Relaxed structures: Ni5Al

In Ni5Al, every Ni atom was replaced by Pd or Au. Each began in the structure of Ni5Al, and the atoms and the lattice relaxed within its symmetry.

Ni5Al (Pmmn), spin-polarized, relaxed in PBEsol:
{"group": "Pmmn", "origin": 2, "cell": {"a": 3.524, "b": 7.399, "c": 4.93}, "sites": [["Al", "2a", 0.25, 0.25, 0.6255], ["Ni", "2a", 0.25, 0.25, 0.1254], ["Ni", "4e", 0.25, 0.582, 0.1231], ["Ni", "4e", 0.25, 0.5829, 0.6299]]}

Ni5Al (Pmmn), spin-polarized, relaxed in HSE06 (doubtful):
{"group": "Pmmn", "origin": 2, "cell": {"a": 3.54, "b": 7.512, "c": 5.036}, "sites": [["Al", "2a", 0.25, 0.25, 0.6127], ["Ni", "2a", 0.25, 0.25, 0.112], ["Ni", "4e", 0.25, 0.5846, 0.1279], ["Ni", "4e", 0.25, 0.5857, 0.634]]}

Ni5Al (Pmmn), spin-polarized, relaxed in HISS (doubtful):
{"group": "Pmmn", "origin": 2, "cell": {"a": 3.836, "b": 7.492, "c": 5.006}, "sites": [["Al", "2a", 0.25, 0.25, 0.5854], ["Ni", "2a", 0.25, 0.25, 0.0959], ["Ni", "4e", 0.25, 0.5812, 0.1413], ["Ni", "4e", 0.25, 0.5927, 0.6431]]}

Pd5Al (Pmmn), relaxed in PBEsol:
{"group": "Pmmn", "origin": 2, "cell": {"a": 3.856, "b": 8.175, "c": 5.459}, "sites": [["Al", "2a", 0.25, 0.25, 0.6303], ["Pd", "2a", 0.25, 0.25, 0.1303], ["Pd", "4e", 0.25, 0.5835, 0.6223], ["Pd", "4e", 0.25, 0.5862, 0.1282]]}

Au5Al (Pmmn), relaxed in PBEsol:
{"group": "Pmmn", "origin": 2, "cell": {"a": 2.972, "b": 10.165, "c": 6.601}, "sites": [["Al", "2a", 0.25, 0.25, 0.6717], ["Au", "2a", 0.25, 0.25, 0.0941], ["Au", "4e", 0.25, 0.5657, 0.1534], ["Au", "4e", 0.25, 0.6112, 0.5895]]}

Au5Al (Pmmn), relaxed in HSE06:
{"group": "Pmmn", "origin": 2, "cell": {"a": 2.992, "b": 10.26, "c": 6.669}, "sites": [["Al", "2a", 0.25, 0.25, 0.6724], ["Au", "2a", 0.25, 0.25, 0.0937], ["Au", "4e", 0.25, 0.5659, 0.1539], ["Au", "4e", 0.25, 0.6117, 0.5879]]}

Au5Al (Pmmn), relaxed in HISS:
{"group": "Pmmn", "origin": 2, "cell": {"a": 2.99, "b": 10.23, "c": 6.658}, "sites": [["Al", "2a", 0.25, 0.25, 0.6715], ["Au", "2a", 0.25, 0.25, 0.0937], ["Au", "4e", 0.25, 0.566, 0.1537], ["Au", "4e", 0.25, 0.6115, 0.5883]]}
